Sc4SeS3Te2 (Cm)

Sc4SeS3Te2 was modelled from Sb2Se2Te (R3m) by replacing Sb by Sc, then replacing 75% of the Se by S in an ordered pattern.

We optimised the atoms and lattice with plane-wave r2SCAN+rVV10 in our DFT code, keeping the symmetry. We then ran the hybrid HSE06 (VASP) on the result. For comparison we relaxed it with rVV10 (our DFT code).

Computing times, on virtual CPUs of a shared AMD EPYC server
Method | k-points | One run
r2SCAN+rVV10 (our DFT code) | 8×5×8 | 3 min on 2 CPUs
r2SCAN+rVV10 (VASP) | 8×5×8 | not given
rVV10 (our DFT code) | 8×5×8 | 2.9 min on 1 CPU
TM (VASP) | 8×5×8 | not given
HSE06 (VASP) | 4×3×4 | not given
One run is the wall time to compute the 10-atom cell from scratch, at fixed geometry with those k-points, plus any analysis of its bands, orbitals and charges, which differs between methods.

Spin-orbit coupling is left out of the properties listed below, though the crystal holds Te. The formation energy's elemental references include the S8 molecule.

data_Sc4SeS3Te2
_symmetry_space_group_name_H-M 'Cm'
_symmetry_Int_Tables_number 8
_cell_length_a 19.025
_cell_length_b 3.85
_cell_length_c 6.671
_cell_angle_alpha 90
_cell_angle_beta 96.7
_cell_angle_gamma 90
loop_
_atom_site_label
_atom_site_fract_x
_atom_site_fract_y
_atom_site_fract_z
Se1 0.093 0 0.6979
S1 0.5931 0 0.1979
S2 0.2457 0 0.0829
S3 0.744 0 0.5798
Sc1 0.0059 0 0.0075
Sc2 0.5038 0 0.4962
Sc3 0.6856 0 0.8974
Sc4 0.1835 0 0.3914
Te1 0.9138 0 0.3041
Te2 0.4167 0 0.8065

Its r2SCAN+rVV10 energy of mixing from Sc2Se2Te and Sc2S2Te in the R3m structure is +5 meV/atom.

Property | Method and value
Band gap (eV) | r2SCAN+rVV10 gives 0.49, HSE06 gives 0.89, rVV10 gives 0.26
Formation energy (eV/atom) | r2SCAN+rVV10 gives −1.866, rVV10 gives −1.640
Volume per atom (Å³) | r2SCAN+rVV10 gives 24.27, rVV10 gives 24.68
Harmonic-mean hole mass (m_e) | r2SCAN+rVV10 gives 0.51

In r2SCAN+rVV10 the gap is direct in this ordered cell; the valence edge is mainly Te p and Sc d; the conduction edge is mainly Sc d.